Relaxed structures: La2CuO4

The amount of Br in La2CuO4 was varied, by putting it in place of one O atom (4-fold site) in cells of 35, 14 and 7 atoms. In each cell the atoms and the lattice relaxed.

La2CuO4 (I4/mmm), relaxed in HSE12s:
{"group": "I4/mmm", "cell": {"a": 3.984, "c": 12.529}, "sites": [["Cu", "2a", 0, 0, 0], ["La", "4e", 0, 0, 0.3514], ["O", "4c", 0, 0.5, 0], ["O", "4d", 0, 0.5, 0.25]]}

Br substituting for O (4-fold site) in La2CuO4 (I4/mmm), 5% Br, relaxed in PBEsol:
{"group": "I-4", "cell": {"a": 8.997, "c": 12.59}, "sites": [["Br", "2d", 0, 0.5, 0.75], ["Cu", "2b", 0, 0, 0.5], ["Cu", "8g", 0.0924, 0.6949, 0.997], ["La", "4e", 0, 0, 0.1483], ["La", "8g", 0.1064, 0.697, 0.3498], ["La", "8g", 0.1184, 0.7294, 0.6345], ["O", "2c", 0, 0.5, 0.25], ["O", "4f", 0, 0.5, 0.0052], ["O", "8g", 0.089, 0.2021, 0.5008], ["O", "8g", 0.0945, 0.2016, 0.2523], ["O", "8g", 0.1014, 0.1969, 0.7516], ["O", "8g", 0.1111, 0.1972, 0.0022]]}

Br substituting for O (4-fold site) in La2CuO4 (I4/mmm), 5% Br, relaxed in r2SCAN:
{"group": "I-4", "cell": {"a": 9.078, "c": 12.707}, "sites": [["Br", "2d", 0, 0.5, 0.75], ["Cu", "2b", 0, 0, 0.5], ["Cu", "8g", 0.0921, 0.6943, 0.9972], ["La", "4e", 0, 0, 0.1484], ["La", "8g", 0.1066, 0.6972, 0.3495], ["La", "8g", 0.1189, 0.7297, 0.6343], ["O", "2c", 0, 0.5, 0.25], ["O", "4f", 0, 0.5, 0.005], ["O", "8g", 0.0884, 0.2011, 0.5006], ["O", "8g", 0.0951, 0.2016, 0.2528], ["O", "8g", 0.1018, 0.1961, 0.7521], ["O", "8g", 0.1126, 0.1967, 0.0025]]}

Br substituting for O (4-fold site) in La2CuO4 (I4/mmm), 5% Br, relaxed in HSE06:
{"group": "I-4", "cell": {"a": 9.091, "c": 12.649}, "sites": [["Br", "2d", 0, 0.5, 0.75], ["Cu", "2b", 0, 0, 0.5], ["Cu", "8g", 0.091, 0.6937, 0.9973], ["La", "4e", 0, 0, 0.1491], ["La", "8g", 0.1065, 0.6971, 0.3489], ["La", "8g", 0.1197, 0.7299, 0.6342], ["O", "2c", 0, 0.5, 0.25], ["O", "4f", 0, 0.5, 0.0058], ["O", "8g", 0.0867, 0.1991, 0.5], ["O", "8g", 0.0951, 0.2017, 0.2531], ["O", "8g", 0.102, 0.1959, 0.7523], ["O", "8g", 0.1155, 0.1956, 0.0028]]}

Br substituting for O (4-fold site) in La2CuO4 (I4/mmm), 5% Br, relaxed in HSE12s:
{"group": "I-4", "cell": {"a": 9.123, "c": 12.565}, "sites": [["Br", "2d", 0, 0.5, 0.75], ["Cu", "2b", 0, 0, 0.5], ["Cu", "8g", 0.0871, 0.6904, 0.9965], ["La", "4e", 0, 0, 0.1481], ["La", "8g", 0.1064, 0.6971, 0.3489], ["La", "8g", 0.1216, 0.7307, 0.6348], ["O", "2c", 0, 0.5, 0.25], ["O", "4f", 0, 0.5, 0.007], ["O", "8g", 0.0768, 0.189, 0.4987], ["O", "8g", 0.0946, 0.2022, 0.2527], ["O", "8g", 0.1014, 0.1958, 0.752], ["O", "8g", 0.1274, 0.1883, 0.003]]}

Br substituting for O (4-fold site) in La2CuO4 (I4/mmm), 12.5% Br, relaxed in PBEsol:
14
Lattice="-4.3514 -3.8155 -0.1455 4.8184 -4.2852 -0.1499 2.1718 2.1348 6.4343" pbc="T T T"
Cu -0.031 -7.573 -0.17
O 1.439 -6.442 -0.14
O 2.371 -3.663 -0.128
O -0.243 -1.389 0.311
La 1.707 -1.779 1.609
La 2.748 -5.749 1.894
O 1.599 -3.914 2.635
Br 4.27 -2.737 2.911
O -2.066 -3.779 3.062
O -0.083 -1.694 3.253
La 0.031 -3.851 4.187
La 0.684 -0.343 5
O 1.002 -2.434 5.984
Cu 2.883 -2.475 6.159

Br substituting for O (4-fold site) in La2CuO4 (I4/mmm), 12.5% Br, relaxed in r2SCAN:
14
Lattice="-4.403 -3.8556 -0.1562 4.8603 -4.3131 -0.1549 2.2025 2.1677 6.4852" pbc="T T T"
Cu -0.039 -7.637 -0.208
O 1.434 -6.502 -0.152
O 2.396 -3.718 -0.131
O -0.232 -1.396 0.293
La 1.72 -1.783 1.623
La 2.766 -5.774 1.899
O 1.605 -3.936 2.659
Br 4.313 -2.739 2.93
O -2.091 -3.812 3.079
O -0.098 -1.694 3.277
La 0.019 -3.87 4.216
La 0.687 -0.343 5.043
O 1.023 -2.45 6.027
Cu 2.917 -2.482 6.202

Br substituting for O (4-fold site) in La2CuO4 (I4/mmm), 12.5% Br, relaxed in HSE06:
14
Lattice="-4.3555 -3.8932 -0.1238 4.8174 -4.3666 -0.1172 2.1793 2.1336 6.4835" pbc="T T T"
O 1.429 -6.56 -0.078
Cu 4.291 -3.837 0.019
O -0.265 -1.406 0.361
La 1.711 -1.845 1.618
La 2.736 -5.935 1.975
O 1.592 -4.039 2.608
O -2.06 -3.88 3.133
Br 4.255 -2.817 3.059
O -0.072 -1.756 3.299
La 0.065 -3.926 4.213
La 0.697 -0.421 5.074
O 1.011 -2.513 6.044
Cu 2.936 -2.562 6.233
O 4.526 -1.501 6.322

Br substituting for O (4-fold site) in La2CuO4 (I4/mmm), 12.5% Br, relaxed in HSE12s:
14
Lattice="-4.3504 -3.8886 -0.1255 4.8091 -4.3589 -0.108 2.1841 2.126 6.4678" pbc="T T T"
O 1.424 -6.545 -0.066
Cu 4.28 -3.825 0.029
O -0.261 -1.406 0.36
La 1.712 -1.843 1.611
La 2.737 -5.932 1.978
O 1.589 -4.039 2.599
O -2.054 -3.874 3.128
Br 4.246 -2.819 3.061
O -0.067 -1.755 3.293
La 0.068 -3.922 4.204
La 0.701 -0.425 5.066
O 1.018 -2.516 6.03
Cu 2.942 -2.559 6.228
O 4.522 -1.502 6.307

Br substituting for O (4-fold site) in La2CuO4 (I4/mmm), 25% Br, relaxed in PBEsol (doubtful):
7
Lattice="-0.0008 3.804 0.0057 -4.4274 0.0008 0.8047 0.9212 -1.8932 6.8845" pbc="T T T"
Cu -0.344 -0.016 0.328
O -0.318 1.885 0.479
La -2.36 1.896 2.028
O -2.12 -0.01 3.281
Br 0.299 1.888 4.045
La -1.686 -0.014 5.525
O -1.634 1.886 6.878

Br substituting for O (4-fold site) in La2CuO4 (I4/mmm), 25% Br, relaxed in r2SCAN:
7
Lattice="0.0007 3.808 -0.0075 -4.5503 -0.0038 0.8597 0.8767 -1.919 6.9797" pbc="T T T"
Cu -0.394 -0.02 0.408
O -0.341 1.885 0.503
La -2.484 1.868 2.061
O -2.209 -0.029 3.33
Br 0.289 1.878 4.094
La -1.739 -0.024 5.59
O -1.715 1.882 6.952

Br substituting for O (4-fold site) in La2CuO4 (I4/mmm), 25% Br, relaxed in HSE06:
7
Lattice="0.0001 3.8059 -0.0087 -4.5639 -0.0034 0.8427 0.9086 -1.9202 6.9936" pbc="T T T"
Cu -0.384 -0.022 0.398
O -0.306 1.883 0.581
La -2.478 1.867 2.05
O -2.214 -0.029 3.313
Br 0.296 1.876 4.118
La -1.747 -0.025 5.57
O -1.7 1.88 6.904
